Computed properties of Zr6CN3 (C2)

This crystal was derived from Zr3N2 (Immm) by replacing 25% of the N by C in an ordered pattern.

Method
r2SCAN: meta-GGA DFT, gave the structure
HSE06: hybrid DFT, relaxed for itself
PBEsol: plane-wave DFT, relaxed for itself

Computing times, on virtual CPUs of a shared AMD EPYC server
Method | k-points | One run
r2SCAN | 6×6×6 | 2.5 min on 1 CPU
PBEsol | 6×6×6 | 97 s on 1 CPU
r2SCAN (second run) | 6×6×6 | 86 s on 1 CPU
HSE06 | 6×6×6 | 3.6 min on 4 CPUs
One run is the wall time to compute the 10-atom cell from scratch, at fixed geometry with those k-points, plus any analysis of its bands, orbitals and charges, which differs between methods.

The formation energy's elemental references include diamond-cubic C. HSE06 tends to make a metal's bands too wide and its moments too large, so a GGA is often nearer to measurement. The density of states is a broadened average over interpolated bands, and can be 20% or more from the value at the Fermi level itself.

Structure
The crystal is monoclinic, C2 (No. 5), with a = 5.629 Å, b = 9.938 Å, c = 5.628 Å, β = 108.3°. Its sites are C 2b (0, 0.914, 1/2); N 2a (0, 0.415, 0), 2b (0, 0.585, 1/2), 2a (0, 0.085, 0); Zr 4c (0.250, 0.250, 0.250), 4c (0.249, 0.569, 0.249), 4c (0.251, 0.932, 0.249).

Properties
Formation energy (eV/atom): r2SCAN gives −1.447, HSE06 gives −1.400, PBEsol gives −1.424
Volume per atom (Å³): r2SCAN gives 14.94, HSE06 gives 14.75, PBEsol gives 14.57
Bulk modulus (GPa): r2SCAN gives 183, PBEsol gives 187
Density of states within 0.4 eV of E_F (states/eV per atom): r2SCAN gives 0.37, HSE06 gives 0.28, PBEsol gives 0.40
Shear modulus (GPa): r2SCAN gives 118, PBEsol gives 120
Debye temperature from elasticity (K): r2SCAN gives 563, PBEsol gives 566

It has no band gap in r2SCAN, and the states at the Fermi level are mainly Zr d. It has none in HSE06 either.

Stability
At 0 K, PBEsol finds no imaginary vibration at the zone centre. Its r2SCAN energy of mixing from Zr3N2 and Zr3C2 in the Immm structure is −20 meV/atom.